Relaxed structures: SnSi5C6

In SnSi5C6, every Sn atom was replaced by Ge, Ta or Pb. Each began in the structure of SnSi5C6, and the atoms and the lattice relaxed within its symmetry.

PbSi5C6 (P3m1), relaxed in PBEsol (VASP):
{"group": "P3m1", "cell": {"a": 3.177, "c": 15.766}, "sites": [["C", "1a", 0, 0, 0.1211], ["C", "1a", 0, 0, 0.647], ["C", "1b", "1/3", "2/3", 0.2797], ["C", "1b", "1/3", "2/3", 0.9617], ["C", "1c", "2/3", "1/3", 0.4346], ["C", "1c", "2/3", "1/3", 0.8031], ["Pb", "1a", 0, 0, 0.502], ["Si", "1a", 0, 0, 0.001], ["Si", "1b", "1/3", "2/3", 0.1599], ["Si", "1b", "1/3", "2/3", 0.842], ["Si", "1c", "2/3", "1/3", 0.3185], ["Si", "1c", "2/3", "1/3", 0.6832]]}
